Relaxed structures: Au4SiSb11Se12

A second Si atom was put on Sb sites at different distances from the first, in Si-doped AuSb3Se3. All runs used one cell of 28 atoms, in which the atoms and the lattice relaxed.

Au4SiSb11Se12 (Cm), relaxed in PBEsol:
{"group": "Cm", "cell": {"a": 22.541, "b": 7.831, "c": 8.019, "beta": 90.01}, "sites": [["Au", "2a", 0.3107, 0.5, 0.131], ["Au", "2a", 0.3128, 0, 0.1319], ["Au", "4b", 0.4396, 0.2744, 0.8577], ["Sb", "2a", 0.1856, 0.5, 0.1229], ["Sb", "2a", 0.1874, 0, 0.1266], ["Sb", "2a", 0.4341, 0.5, 0.1335], ["Sb", "2a", 0.4344, 0, 0.0844], ["Sb", "2a", 0.4513, 0, 0.6303], ["Sb", "4b", 0.0637, 0.2461, 0.8678], ["Sb", "4b", 0.2983, 0.2526, 0.3806], ["Sb", "4b", 0.3174, 0.2529, 0.8833], ["Se", "2a", 0.0642, 0.5, 0.125], ["Se", "2a", 0.0654, 0, 0.6069], ["Se", "2a", 0.0671, 0, 0.1308], ["Se", "2a", 0.068, 0.5, 0.6193], ["Se", "2a", 0.3027, 0.5, 0.629], ["Se", "2a", 0.3087, 0, 0.6313], ["Se", "4b", 0.1811, 0.2496, 0.3775], ["Se", "4b", 0.1837, 0.2477, 0.8652], ["Se", "4b", 0.4394, 0.2781, 0.4066], ["Si", "2a", 0.4612, 0.5, 0.6197]]}

Au2SiSb5Se6 (P1), close pair, relaxed in PBEsol:
28
Lattice="0.0041 -7.7195 0.0094 8.0536 -0.004 -0.071 -0.1023 3.8461 11.2511" pbc="T T T"
Se 6.881 -2.876 0.996
Se 2.935 -6.752 1.157
Se 2.984 -2.891 1.238
Se 6.916 -6.773 1.283
Sb 0.871 -4.8 1.366
Sb 0.922 -0.984 1.39
Sb 3.033 0.981 3.782
Se 5.081 -4.821 3.868
Sb 3.059 -2.904 3.861
Se 5.096 -0.955 4.059
Au 1.045 -4.813 4.166
Au 1.036 -0.958 4.219
Sb 7.078 -2.925 4.319
Sb 7.101 1.005 4.441
Sb 1.064 -4.823 6.931
Au 6.853 -3.131 7.035
Sb 0.665 -1.025 6.969
Se 3.269 1.171 6.983
Se 3.265 -3.099 7.148
Sb 5.078 -0.934 7.278
Au 6.938 1.137 7.25
Si 4.972 -4.87 7.578
Sb 6.864 -2.957 9.829
Si 6.897 0.942 9.828
Se 0.716 -0.804 9.906
Se 5.066 -0.785 9.92
Se 0.74 2.677 9.939
Se 4.952 2.684 9.915

Au2SiSb5Se6 (P1), middle pair, relaxed in PBEsol:
28
Lattice="-0.0021 -7.6581 -0.0055 7.9959 0.0015 0.0458 0.0678 3.839 11.3564" pbc="T T T"
Se 3.064 -2.862 1.241
Se 6.889 -6.714 1.349
Se 6.853 -2.819 1.264
Se 2.973 -6.668 1.405
Sb 0.906 -4.732 1.385
Sb 0.967 -0.983 1.438
Sb 3.183 -2.878 3.849
Se 5.27 -4.681 3.948
Sb 2.887 1.011 4.019
Au 0.958 -4.523 4.238
Se 5.355 -1.146 4.182
Au 0.989 -1.191 4.262
Sb 7.218 0.967 4.384
Si 6.907 -2.986 4.68
Sb 0.708 -0.922 7.025
Sb 1.147 -4.753 7.093
Se 3.311 -3.079 7.101
Au 6.874 1.222 7.141
Au 6.885 -3.109 7.162
Se 3.233 1.106 7.163
Sb 5.131 -0.95 7.445
Si 4.934 -4.81 7.695
Sb 7.062 -2.885 9.985
Se 1.081 -0.941 9.985
Sb 7.007 1.024 9.979
Se 1.186 2.903 10.04
Se 4.862 2.889 10.031
Se 5.024 -0.937 10.067

Au2SiSb5Se6 (Cm), far pair, relaxed in PBEsol:
{"group": "Cm", "cell": {"a": 22.211, "b": 7.814, "c": 8.095, "beta": 91.09}, "sites": [["Au", "2a", 0.0578, 0.5, 0.8648], ["Au", "2a", 0.0766, 0, 0.8743], ["Au", "4b", 0.1873, 0.2785, 0.1482], ["Sb", "2a", 0.1816, 0.5, 0.8693], ["Sb", "2a", 0.204, 0, 0.3731], ["Sb", "2a", 0.4338, 0, 0.8514], ["Sb", "2a", 0.4423, 0.5, 0.8759], ["Sb", "4b", 0.0541, 0.2457, 0.6217], ["Sb", "4b", 0.0634, 0.2607, 0.12], ["Sb", "4b", 0.3119, 0.2574, 0.1245], ["Se", "2a", 0.0454, 0.5, 0.3705], ["Se", "2a", 0.0612, 0, 0.3677], ["Se", "2a", 0.2781, 0, 0.8715], ["Se", "2a", 0.3192, 0.5, 0.3831], ["Se", "2a", 0.3201, 0.5, 0.8643], ["Se", "2a", 0.3222, 0, 0.3689], ["Se", "4b", 0.1942, 0.2834, 0.592], ["Se", "4b", 0.4346, 0.2464, 0.1244], ["Se", "4b", 0.4353, 0.2632, 0.6141], ["Si", "2a", 0.183, 0, 0.988], ["Si", "2a", 0.2131, 0.5, 0.3876]]}
